Relaxed structures: InN

One point defect at a time was put into InN: N vacancy; In vacancy; Cu interstitial. The perfect cell has 36 atoms. Its lattice was held, and the atoms relaxed.

A neutral N vacancy in InN (P63mc), 36-atom cell, relaxed in LDA (VASP):
{"group": "R3m", "cell": {"a": 10.524, "c": 17.01}, "sites": [["In", "3a", 0, 0, 0.2792], ["In", "3a", 0, 0, 0.6111], ["In", "3a", 0, 0, 0.9491], ["In", "9b", 0.1082, 0.2164, 0.1099], ["In", "9b", 0.1106, 0.2211, 0.7785], ["In", "9b", 0.111, 0.222, 0.445], ["In", "18c", 0.0003, 0.3334, 0.2776], ["N", "3a", 0, 0, 0.4047], ["N", "3a", 0, 0, 0.7373], ["N", "9b", 0.1101, 0.2201, 0.9055], ["N", "9b", 0.1104, 0.2209, 0.2362], ["N", "9b", 0.1111, 0.2221, 0.5707], ["N", "18c", 0.0015, 0.3347, 0.7375]]}

A neutral In vacancy in InN (P63mc), 36-atom cell, spin-polarized, relaxed in LDA (VASP):
{"group": "R3m", "cell": {"a": 10.524, "c": 17.01}, "sites": [["In", "3a", 0, 0, 0.2748], ["In", "3a", 0, 0, 0.6106], ["In", "9b", 0.1074, 0.5537, 0.7774], ["In", "9b", 0.11, 0.2201, 0.7791], ["In", "9b", 0.1108, 0.2216, 0.4436], ["In", "18c", 0.0002, 0.3359, 0.2785], ["N", "3a", 0, 0, 0.0885], ["N", "3a", 0, 0, 0.4021], ["N", "3a", 0, 0, 0.7364], ["N", "9b", 0.0907, 0.5454, 0.568], ["N", "9b", 0.1085, 0.5542, 0.9046], ["N", "9b", 0.1104, 0.2209, 0.5699], ["N", "18c", 0.0015, 0.3343, 0.404]]}

A neutral Cu interstitial in InN (P63mc), 36-atom cell, relaxed in LDA (VASP):
{"group": "R3m", "cell": {"a": 10.524, "c": 17.01}, "sites": [["Cu", "3a", 0, 0, 0.7597], ["In", "9b", 0.0975, 0.5488, 0.5054], ["In", "9b", 0.1098, 0.5549, 0.1643], ["In", "9b", 0.111, 0.222, 0.1657], ["In", "9b", 0.2207, 0.1103, 0.3342], ["In", "9b", 0.2208, 0.4416, 0.328], ["In", "9b", 0.2217, 0.4434, 0.6664], ["N", "9b", 0.1089, 0.5545, 0.2898], ["N", "9b", 0.11, 0.2201, 0.2917], ["N", "9b", 0.11, 0.555, 0.6289], ["N", "9b", 0.2179, 0.109, 0.7913], ["N", "9b", 0.2187, 0.1093, 0.125], ["N", "9b", 0.2221, 0.4442, 0.1262]]}
